Relaxed structures: Ti2NbVN4

Biaxial strain was applied to Ti2NbVN4 in the (100) plane. Positive strain is tensile. Indices refer to the conventional cell of the ordered crystal (C2/m). On the hexagonal axes of the simpler crystal in which V and Nb aren't told apart, (100) is of the type {0001}. The atoms and the rest of the lattice relaxed, so that the only stress is the imposed one.

Ti2NbVN4 (C2/m), unstable to distortion according to a learned potential, relaxed in r2SCAN (VASP):
{"group": "C2/m", "cell": {"a": 10.026, "b": 3.006, "c": 5.208, "beta": 100.03}, "sites": [["N", "4i", 0.1262, 0.5, 0.8773], ["N", "4i", 0.1302, 0, 0.3732], ["Nb", "2d", 0, 0.5, 0.5], ["Ti", "4i", 0.2428, 0.5, 0.2389], ["V", "2a", 0, 0, 0]]}

Ti2NbVN4 (C2/m), -0.8% biaxial strain in the (100) plane, relaxed in r2SCAN (VASP):
{"group": "C2/m", "cell": {"a": 10.088, "b": 2.982, "c": 5.166, "beta": 99.87}, "sites": [["N", "4i", 0.1263, 0.5, 0.8779], ["N", "4i", 0.1305, 0, 0.373], ["Nb", "2d", 0, 0.5, 0.5], ["Ti", "4i", 0.2438, 0.5, 0.24], ["V", "2a", 0, 0, 0]]}

Ti2NbVN4 (C2/m), -0.8% biaxial strain in the (100) plane, relaxed in PBEsol (Quantum ESPRESSO):
{"group": "C2/m", "cell": {"a": 10.002, "b": 2.958, "c": 5.124, "beta": 99.82}, "sites": [["N", "4i", 0.1254, 0.5, 0.8813], ["N", "4i", 0.1304, 0, 0.3698], ["Nb", "2d", 0, 0.5, 0.5], ["Ti", "4i", 0.2471, 0.5, 0.2424], ["V", "2a", 0, 0, 0]]}

Ti2NbVN4 (C2/m), +0.8% biaxial strain in the (100) plane, relaxed in r2SCAN (VASP):
{"group": "C2/m", "cell": {"a": 9.965, "b": 3.03, "c": 5.249, "beta": 100.17}, "sites": [["N", "4i", 0.1262, 0.5, 0.8767], ["N", "4i", 0.1299, 0, 0.3735], ["Nb", "2d", 0, 0.5, 0.5], ["Ti", "4i", 0.2418, 0.5, 0.238], ["V", "2a", 0, 0, 0]]}

Ti2NbVN4 (C2/m), +0.8% biaxial strain in the (100) plane, relaxed in PBEsol (Quantum ESPRESSO):
{"group": "C2/m", "cell": {"a": 9.874, "b": 3.005, "c": 5.206, "beta": 100.12}, "sites": [["N", "4i", 0.1253, 0.5, 0.8805], ["N", "4i", 0.1299, 0, 0.37], ["Nb", "2d", 0, 0.5, 0.5], ["Ti", "4i", 0.2457, 0.5, 0.2409], ["V", "2a", 0, 0, 0]]}

Ti2NbVN4 (C2/m), +1.6% biaxial strain in the (100) plane, relaxed in r2SCAN (VASP):
{"group": "C2/m", "cell": {"a": 9.904, "b": 3.054, "c": 5.291, "beta": 100.31}, "sites": [["N", "4i", 0.1262, 0.5, 0.8761], ["N", "4i", 0.1297, 0, 0.3737], ["Nb", "2d", 0, 0.5, 0.5], ["Ti", "4i", 0.2406, 0.5, 0.2369], ["V", "2a", 0, 0, 0]]}

Ti2NbVN4 (C2/m), +1.6% biaxial strain in the (100) plane, relaxed in PBEsol (Quantum ESPRESSO):
{"group": "C2/m", "cell": {"a": 9.809, "b": 3.029, "c": 5.248, "beta": 100.26}, "sites": [["N", "4i", 0.1252, 0.5, 0.8801], ["N", "4i", 0.1297, 0, 0.37], ["Nb", "2d", 0, 0.5, 0.5], ["Ti", "4i", 0.2449, 0.5, 0.2399], ["V", "2a", 0, 0, 0]]}

Ti2NbVN4 (C2/m), +1.6% biaxial strain in the (100) plane, other dimensions held, relaxed in r2SCAN (VASP):
{"group": "C2/m", "cell": {"a": 10.031, "b": 3.054, "c": 5.291, "beta": 100.18}, "sites": [["N", "4i", 0.1263, 0.5, 0.8758], ["N", "4i", 0.1296, 0, 0.3739], ["Nb", "2d", 0, 0.5, 0.5], ["Ti", "4i", 0.24, 0.5, 0.2368], ["V", "2a", 0, 0, 0]]}

Ti2NbVN4 (C2/m), +1.6% biaxial strain in the (100) plane, other dimensions held, relaxed in PBEsol (Quantum ESPRESSO):
{"group": "C2/m", "cell": {"a": 9.943, "b": 3.029, "c": 5.248, "beta": 100.13}, "sites": [["N", "4i", 0.1254, 0.5, 0.8795], ["N", "4i", 0.1296, 0, 0.3705], ["Nb", "2d", 0, 0.5, 0.5], ["Ti", "4i", 0.2442, 0.5, 0.2396], ["V", "2a", 0, 0, 0]]}
